Relaxed structures: Ag2SiS3

In Ag2SiS3, one Ag atom in 8 (4-fold site) was replaced by Pt or Hg. All runs used one cell of 24 atoms, in which the atoms and the lattice relaxed.

Ag2SiS3 (P21/c), relaxed in r2SCAN+rVV10 (our DFT code):
{"group": "P2_1/c", "cell": {"a": 6.579, "b": 6.621, "c": 13.054, "beta": 117.93}, "sites": [["Ag", "4e", 0.013, 0.1101, 0.3933], ["Ag", "4e", 0.2565, 0.5366, 0.7537], ["S", "4e", 0.0516, 0.7462, 0.3481], ["S", "4e", 0.35, 0.1715, 0.0238], ["S", "4e", 0.3928, 0.6977, 0.1511], ["Si", "4e", 0.3437, 0.6547, 0.4996]]}

Ag2SiS3 (P21/c), relaxed in LDA (SIESTA):
{"group": "P2_1/c", "cell": {"a": 6.382, "b": 6.493, "c": 12.718, "beta": 117.21}, "sites": [["Ag", "4e", 0.0198, 0.1101, 0.398], ["Ag", "4e", 0.2527, 0.554, 0.7588], ["S", "4e", 0.0321, 0.7415, 0.3481], ["S", "4e", 0.3532, 0.176, 0.032], ["S", "4e", 0.3989, 0.6869, 0.1562], ["Si", "4e", 0.3403, 0.6565, 0.5009]]}

Pt substituting for Ag (4-fold site) in Ag2SiS3 (P21/c), 1 in 8, spin-polarized, relaxed in r2SCAN (our DFT code):
24
Lattice="6.5742 0.0818 0.2043 0.0891 6.7621 0.0565 0.6709 0.1067 11.4724" pbc="T T T"
Si 2.198 1.023 0.146
S 2.109 5.626 0.367
Ag 5.7 2.585 1.431
S 1.521 1.919 1.948
S 5.23 5.011 1.896
Ag 3.106 3.727 2.666
Pt 0.272 0.57 3.729
S 4.842 1.809 4.029
S 2.034 5.707 4.162
Ag 4.555 6.061 4.505
S 1.843 2.503 5.618
Si 6.216 2.259 5.677
Si 1.426 4.598 5.882
S 5.856 4.457 6.008
Ag 3.116 0.78 7.033
S 5.486 1.431 7.485
S 2.411 5.226 7.629
Ag 3.974 3.207 8.703
Ag 0.637 6.776 8.7
S 5.57 4.909 9.832
S 1.965 1.868 9.874
Ag 1.388 4.296 10.265
S 5.025 1.197 11.386
Si 4.958 5.781 11.623

Pt substituting for Ag (4-fold site) in Ag2SiS3 (P21/c), 1 in 8, spin-polarized, relaxed in PBEsol (our DFT code):
24
Lattice="6.4449 0.1138 0.1486 0.1223 6.6133 0.0335 0.5632 0.0704 11.4166" pbc="T T T"
Si 2.203 1.038 0.134
S 2.14 5.478 0.346
Ag 5.569 2.449 1.562
S 5.273 4.912 1.854
S 1.56 1.899 1.965
Ag 3.062 3.786 2.564
Pt 6.588 0.702 3.796
S 4.541 1.777 3.968
S 1.926 5.598 4.088
Ag 4.418 5.9 4.337
Si 5.986 2.199 5.589
S 1.748 2.377 5.558
Si 1.341 4.476 5.819
S 5.632 4.393 5.919
Ag 2.941 0.786 7.034
S 5.289 1.389 7.429
S 2.374 5.086 7.557
Ag 0.595 6.584 8.612
Ag 3.842 3.123 8.663
S 5.463 4.775 9.694
S 1.858 1.799 9.779
Ag 1.404 4.216 10.128
S 4.927 1.197 11.277
Si 4.884 5.631 11.511

Pt substituting for Ag (4-fold site) in Ag2SiS3 (P21/c), 1 in 8, spin-polarized, relaxed in r2SCAN+rVV10 (our DFT code):
24
Lattice="6.5287 0.0821 0.1909 0.0892 6.7054 0.0617 0.6473 0.1161 11.327" pbc="T T T"
Si 2.191 1.019 0.142
S 2.125 5.568 0.414
Ag 5.683 2.59 1.381
S 1.54 1.941 1.934
S 5.292 5.026 1.887
Ag 3.162 3.724 2.684
Pt 6.739 0.667 3.813
S 4.732 1.813 3.952
S 1.966 5.671 4.089
Ag 4.473 6.009 4.445
S 1.805 2.477 5.526
Si 6.135 2.24 5.582
Si 1.385 4.563 5.815
S 5.768 4.429 5.96
Ag 3.047 0.787 6.951
S 5.429 1.381 7.381
S 2.412 5.162 7.545
Ag 3.929 3.157 8.579
Ag 0.619 6.68 8.605
S 1.905 1.841 9.731
S 5.522 4.847 9.7
Ag 1.39 4.265 10.169
S 4.989 1.228 11.189
Si 4.944 5.758 11.481

Hg substituting for Ag (4-fold site) in Ag2SiS3 (P21/c), 1 in 8, relaxed in r2SCAN (our DFT code):
24
Lattice="6.6544 -0.009 0.0175 -0.0092 6.6929 0.0309 0.3339 0.0553 11.9032" pbc="T T T"
S 2.159 5.569 0.212
Ag 5.94 2.459 1.261
S 1.758 2.101 1.633
S 5.263 4.85 1.714
Ag 3.406 3.576 2.952
Hg 6.732 0.227 3.076
S 1.955 5.273 4.246
S 4.597 1.822 4.406
Ag 4.326 6.027 4.75
S 1.215 2.216 5.78
Si 1.234 4.381 6.007
Si 5.709 2.402 6.088
S 5.728 4.576 6.26
Ag 2.737 0.797 7.276
S 2.16 5.064 7.768
S 5.123 1.446 7.853
Ag 6.873 6.517 8.927
Ag 3.562 3.221 8.982
S 1.692 1.716 10.076
S 5.323 4.731 10.109
Ag 1.062 4.117 10.614
S 4.845 1.105 11.64
Si 2.679 1.095 11.827
Si 4.661 5.628 11.881

Hg substituting for Ag (4-fold site) in Ag2SiS3 (P21/c), 1 in 8, relaxed in PBEsol (our DFT code):
24
Lattice="6.5146 -0.0225 0.0326 -0.0227 6.5861 0.0192 0.354 0.0335 11.794" pbc="T T T"
S 2.069 5.451 0.244
Ag 5.781 2.417 1.263
S 1.699 2.097 1.664
S 5.215 4.794 1.713
Ag 3.413 3.497 2.905
Hg 0.104 0.286 3.084
S 1.931 5.172 4.136
S 4.426 1.741 4.391
Ag 4.283 5.849 4.65
S 1.215 2.126 5.695
Si 1.235 4.296 5.923
Si 5.571 2.323 6.06
S 5.591 4.501 6.235
Ag 2.655 0.796 7.232
S 2.172 4.973 7.69
S 5.016 1.371 7.845
Ag 6.751 6.355 8.818
Ag 3.467 3.13 8.921
S 1.611 1.676 9.985
S 5.227 4.61 9.981
Ag 1.071 4.062 10.501
S 4.788 1.098 11.509
Si 2.623 1.064 11.733
Si 4.589 5.513 11.769

Hg substituting for Ag (4-fold site) in Ag2SiS3 (P21/c), 1 in 8, relaxed in r2SCAN+rVV10 (our DFT code):
24
Lattice="6.5841 -0.015 0.0366 -0.015 6.6601 0.025 0.365 0.045 11.7452" pbc="T T T"
S 2.124 5.529 0.266
Ag 5.827 2.432 1.314
S 1.738 2.118 1.645
S 5.29 4.868 1.694
Ag 3.428 3.589 2.883
Hg 0.103 0.29 3.064
S 1.941 5.262 4.146
S 4.488 1.82 4.376
Ag 4.327 5.97 4.648
S 1.216 2.19 5.655
Si 1.246 4.351 5.905
Si 5.648 2.382 6.031
S 5.676 4.555 6.221
Ag 2.716 0.786 7.162
S 2.212 5.01 7.65
S 5.101 1.401 7.79
Ag 0.258 6.433 8.752
Ag 3.514 3.143 8.896
S 1.64 1.671 9.959
S 5.273 4.673 9.96
Ag 1.078 4.089 10.49
S 4.828 1.106 11.464
Si 2.666 1.075 11.692
Si 4.65 5.598 11.728

Hg substituting for Ag (4-fold site) in Ag2SiS3 (P21/c), 1 in 8, relaxed in HSE06 (our DFT code):
24
Lattice="6.7678 0.0061 -0.0058 0.0058 6.7381 0.0155 0.2977 0.0288 11.969" pbc="T T T"
S 2.219 5.633 0.109
Ag 5.992 2.558 1.286
S 1.694 2.078 1.565
S 5.209 4.907 1.783
Hg 0.233 0.062 2.965
Ag 3.341 3.451 2.984
S 4.885 1.769 4.258
S 2.046 5.236 4.354
Ag 4.355 6.124 4.804
S 1.233 2.212 5.885
Si 5.831 2.403 6.016
Si 1.239 4.371 6.093
S 5.843 4.567 6.191
Ag 2.713 0.766 7.443
S 5.125 1.476 7.759
S 2.078 5.089 7.88
Ag 3.745 3.355 8.926
Ag 6.833 6.715 9.049
S 1.781 1.739 10.053
S 5.445 4.801 10.213
Ag 1.1 4.137 10.535
Si 2.678 1.084 11.836
S 4.846 1.099 11.76
Si 4.69 5.671 11.966
